Relaxed structures: AgAlS2

In AgAlS2, a fraction x of the Al atoms was replaced by Ga. Every composition used one cell of 12 atoms with 3 of these sites, and the atoms and the lattice relaxed.

AgAlS2 (P3m1), relaxed in optB88-vdW (CP2K):
{"group": "P3m1", "cell": {"a": 3.529, "c": 6.957}, "sites": [["Ag", "1a", 0, 0, 0.9966], ["Al", "1c", "2/3", "1/3", 0.4637], ["S", "1a", 0, 0, 0.6423], ["S", "1b", "1/3", "2/3", 0.2624]]}

Ag3Al2GaS6 (P31m), relaxed in PBEsol (our DFT code):
{"group": "P31m", "cell": {"a": 6.085, "c": 6.751}, "sites": [["Ag", "3c", 0, 0.6589, 0.0018], ["Al", "2b", "1/3", "2/3", 0.4584], ["Ga", "1a", 0, 0, 0.4742], ["S", "3c", 0, 0.3352, 0.2518], ["S", "3c", 0, 0.6604, 0.6478]]}

Ag3AlGa2S6 (P31m), relaxed in PBEsol (our DFT code):
{"group": "P31m", "cell": {"a": 6.114, "c": 6.748}, "sites": [["Ag", "3c", 0, 0.6714, 0.0031], ["Al", "1a", 0, 0, 0.4549], ["Ga", "2b", "1/3", "2/3", 0.4688], ["S", "3c", 0, 0.3309, 0.249], ["S", "3c", 0, 0.6727, 0.6488]]}
